Relaxed structures: RhAu2Zn3

In RhAu2Zn3, a fraction x of the Au atoms was replaced by Ag. Every composition used one cell of 12 atoms with 4 of these sites, and the atoms and the lattice relaxed.

RhAu2Zn3 (P4/mmm), relaxed in r2SCAN (our DFT code):
{"group": "P4/mmm", "cell": {"a": 2.999, "c": 9.901}, "sites": [["Au", "2g", 0, 0, 0.3227], ["Rh", "1a", 0, 0, 0], ["Zn", "1d", 0.5, 0.5, 0.5], ["Zn", "2h", 0.5, 0.5, 0.1469]]}

RhAu2Zn3 (P4/mmm), relaxed in PBEsol (our DFT code):
{"group": "P4/mmm", "cell": {"a": 2.98, "c": 9.845}, "sites": [["Au", "2g", 0, 0, 0.323], ["Rh", "1a", 0, 0, 0], ["Zn", "1d", 0.5, 0.5, 0.5], ["Zn", "2h", 0.5, 0.5, 0.1483]]}

RhAu2Zn3 (P4/mmm), relaxed in BEEF-vdW (VASP):
{"group": "P4/mmm", "cell": {"a": 3.068, "c": 10.074}, "sites": [["Au", "2g", 0, 0, 0.3227], ["Rh", "1a", 0, 0, 0], ["Zn", "1d", 0.5, 0.5, 0.5], ["Zn", "2h", 0.5, 0.5, 0.1459]]}

RhAu2Zn3 (P4/mmm), relaxed in r2SCAN+SOC (our DFT code):
{"group": "P4/mmm", "cell": {"a": 2.994, "c": 9.89}, "sites": [["Au", "2g", 0, 0, 0.3228], ["Rh", "1a", 0, 0, 0], ["Zn", "1d", 0.5, 0.5, 0.5], ["Zn", "2h", 0.5, 0.5, 0.1476]]}

RhAu2Zn3 (P4/mmm), relaxed in HSE03 (our DFT code):
{"group": "P4/mmm", "cell": {"a": 3.014, "c": 9.976}, "sites": [["Au", "2g", 0, 0, 0.3217], ["Rh", "1a", 0, 0, 0], ["Zn", "1d", 0.5, 0.5, 0.5], ["Zn", "2h", 0.5, 0.5, 0.1452]]}

RhAu2Zn3 (P4/mmm), relaxed in HSE06 (our DFT code):
{"group": "P4/mmm", "cell": {"a": 3.01, "c": 9.975}, "sites": [["Au", "2g", 0, 0, 0.3215], ["Rh", "1a", 0, 0, 0], ["Zn", "1d", 0.5, 0.5, 0.5], ["Zn", "2h", 0.5, 0.5, 0.1451]]}

Rh2AgAu3Zn6 (I4mm), relaxed in PBEsol (our DFT code):
{"group": "I4mm", "cell": {"a": 4.212, "c": 19.679}, "sites": [["Ag", "2a", 0, 0, 0.1607], ["Au", "2a", 0, 0, 0.3366], ["Au", "2a", 0, 0, 0.6622], ["Au", "2a", 0, 0, 0.8401], ["Rh", "2a", 0, 0, 0.0003], ["Rh", "2a", 0, 0, 0.5], ["Zn", "4b", 0, 0.5, 0.0742], ["Zn", "4b", 0, 0.5, 0.25], ["Zn", "4b", 0, 0.5, 0.4258]]}

Rh2AgAu3Zn6 (I4mm), relaxed in r2SCAN+SOC (our DFT code):
{"group": "I4mm", "cell": {"a": 4.237, "c": 19.744}, "sites": [["Ag", "2a", 0, 0, 0.1605], ["Au", "2a", 0, 0, 0.3361], ["Au", "2a", 0, 0, 0.6624], ["Au", "2a", 0, 0, 0.8408], ["Rh", "2a", 0, 0, 0.0001], ["Rh", "2a", 0, 0, 0.4999], ["Zn", "4b", 0, 0.5, 0.0736], ["Zn", "4b", 0, 0.5, 0.2503], ["Zn", "4b", 0, 0.5, 0.4261]]}

Rh2AgAu3Zn6 (I4mm), relaxed in HSE03 (our DFT code):
{"group": "I4mm", "cell": {"a": 4.262, "c": 19.98}, "sites": [["Ag", "2a", 0, 0, 0.1598], ["Au", "2a", 0, 0, 0.3374], ["Au", "2a", 0, 0, 0.6619], ["Au", "2a", 0, 0, 0.8409], ["Rh", "2a", 0, 0, 0.4999], ["Rh", "2a", 0, 0, 0.9999], ["Zn", "4b", 0, 0.5, 0.0722], ["Zn", "4b", 0, 0.5, 0.2506], ["Zn", "4b", 0, 0.5, 0.4273]]}

RhAgAuZn3 (I4/mmm), relaxed in PBEsol (our DFT code):
{"group": "I4/mmm", "cell": {"a": 4.218, "c": 19.579}, "sites": [["Ag", "4e", 0, 0, 0.1601], ["Au", "4e", 0, 0, 0.3364], ["Rh", "2a", 0, 0, 0], ["Rh", "2b", 0, 0, 0.5], ["Zn", "4d", 0, 0.5, 0.25], ["Zn", "8g", 0, 0.5, 0.0745]]}

RhAgAuZn3 (I4/mmm), relaxed in BEEF-vdW (VASP):
{"group": "I4/mmm", "cell": {"a": 4.337, "c": 20.149}, "sites": [["Ag", "4e", 0, 0, 0.1592], ["Au", "4e", 0, 0, 0.3361], ["Rh", "2a", 0, 0, 0], ["Rh", "2b", 0, 0, 0.5], ["Zn", "4d", 0, 0.5, 0.25], ["Zn", "8g", 0, 0.5, 0.0729]]}

RhAgAuZn3 (I4/mmm), relaxed in r2SCAN+SOC (our DFT code):
{"group": "I4/mmm", "cell": {"a": 4.247, "c": 19.628}, "sites": [["Ag", "4e", 0, 0, 0.1597], ["Au", "4e", 0, 0, 0.336], ["Rh", "2a", 0, 0, 0], ["Rh", "2b", 0, 0, 0.5], ["Zn", "4d", 0, 0.5, 0.25], ["Zn", "8g", 0, 0.5, 0.074]]}

RhAgAuZn3 (I4/mmm), relaxed in HSE03 (our DFT code):
{"group": "I4/mmm", "cell": {"a": 4.267, "c": 19.946}, "sites": [["Ag", "4e", 0, 0, 0.1589], ["Au", "4e", 0, 0, 0.3369], ["Rh", "2a", 0, 0, 0], ["Rh", "2b", 0, 0, 0.5], ["Zn", "4d", 0, 0.5, 0.25], ["Zn", "8g", 0, 0.5, 0.0724]]}

RhAgAuZn3 (I4/mmm), relaxed in HSE06 (our DFT code):
{"group": "I4/mmm", "cell": {"a": 4.262, "c": 19.937}, "sites": [["Ag", "4e", 0, 0, 0.1589], ["Au", "4e", 0, 0, 0.337], ["Rh", "2a", 0, 0, 0], ["Rh", "2b", 0, 0, 0.5], ["Zn", "4d", 0, 0.5, 0.25], ["Zn", "8g", 0, 0.5, 0.0723]]}

Rh2Ag3AuZn6 (I4mm), relaxed in PBEsol (our DFT code):
{"group": "I4mm", "cell": {"a": 4.2, "c": 19.734}, "sites": [["Ag", "2a", 0, 0, 0.1621], ["Ag", "2a", 0, 0, 0.3392], ["Ag", "2a", 0, 0, 0.6607], ["Au", "2a", 0, 0, 0.8375], ["Rh", "2a", 0, 0, 0.0003], ["Rh", "2a", 0, 0, 0.5], ["Zn", "4b", 0, 0.5, 0.074], ["Zn", "4b", 0, 0.5, 0.2503], ["Zn", "4b", 0, 0.5, 0.4258]]}

Rh2Ag3AuZn6 (I4mm), relaxed in r2SCAN+SOC (our DFT code):
{"group": "I4mm", "cell": {"a": 4.227, "c": 19.842}, "sites": [["Ag", "2a", 0, 0, 0.1622], ["Ag", "2a", 0, 0, 0.3397], ["Ag", "2a", 0, 0, 0.6604], ["Au", "2a", 0, 0, 0.8375], ["Rh", "2a", 0, 0, 0.0001], ["Rh", "2a", 0, 0, 0.4999], ["Zn", "4b", 0, 0.5, 0.073], ["Zn", "4b", 0, 0.5, 0.2508], ["Zn", "4b", 0, 0.5, 0.4263]]}

Rh2Ag3AuZn6 (I4mm), relaxed in HSE03 (our DFT code):
{"group": "I4mm", "cell": {"a": 4.255, "c": 20.142}, "sites": [["Ag", "2a", 0, 0, 0.1611], ["Ag", "2a", 0, 0, 0.3409], ["Ag", "2a", 0, 0, 0.6598], ["Au", "2a", 0, 0, 0.8382], ["Rh", "2a", 0, 0, 0.4999], ["Rh", "2a", 0, 0, 0.9999], ["Zn", "4b", 0, 0.5, 0.0712], ["Zn", "4b", 0, 0.5, 0.251], ["Zn", "4b", 0, 0.5, 0.4279]]}

RhAg2Zn3 (P4/mmm), relaxed in r2SCAN (our DFT code):
{"group": "P4/mmm", "cell": {"a": 2.983, "c": 9.98}, "sites": [["Ag", "2g", 0, 0, 0.3222], ["Rh", "1a", 0, 0, 0], ["Zn", "1d", 0.5, 0.5, 0.5], ["Zn", "2h", 0.5, 0.5, 0.1459]]}

RhAg2Zn3 (P4/mmm), relaxed in PBEsol (our DFT code):
{"group": "P4/mmm", "cell": {"a": 2.963, "c": 9.907}, "sites": [["Ag", "2g", 0, 0, 0.3229], ["Rh", "1a", 0, 0, 0], ["Zn", "1d", 0.5, 0.5, 0.5], ["Zn", "2h", 0.5, 0.5, 0.148]]}

RhAg2Zn3 (P4/mmm), relaxed in BEEF-vdW (VASP):
{"group": "P4/mmm", "cell": {"a": 3.043, "c": 10.286}, "sites": [["Ag", "2g", 0, 0, 0.3208], ["Rh", "1a", 0, 0, 0], ["Zn", "1d", 0.5, 0.5, 0.5], ["Zn", "2h", 0.5, 0.5, 0.1436]]}

RhAg2Zn3 (P4/mmm), relaxed in r2SCAN+SOC (our DFT code):
{"group": "P4/mmm", "cell": {"a": 2.983, "c": 9.977}, "sites": [["Ag", "2g", 0, 0, 0.3222], ["Rh", "1a", 0, 0, 0], ["Zn", "1d", 0.5, 0.5, 0.5], ["Zn", "2h", 0.5, 0.5, 0.146]]}

RhAg2Zn3 (P4/mmm), relaxed in HSE03 (our DFT code):
{"group": "P4/mmm", "cell": {"a": 3.007, "c": 10.119}, "sites": [["Ag", "2g", 0, 0, 0.3202], ["Rh", "1a", 0, 0, 0], ["Zn", "1d", 0.5, 0.5, 0.5], ["Zn", "2h", 0.5, 0.5, 0.1425]]}
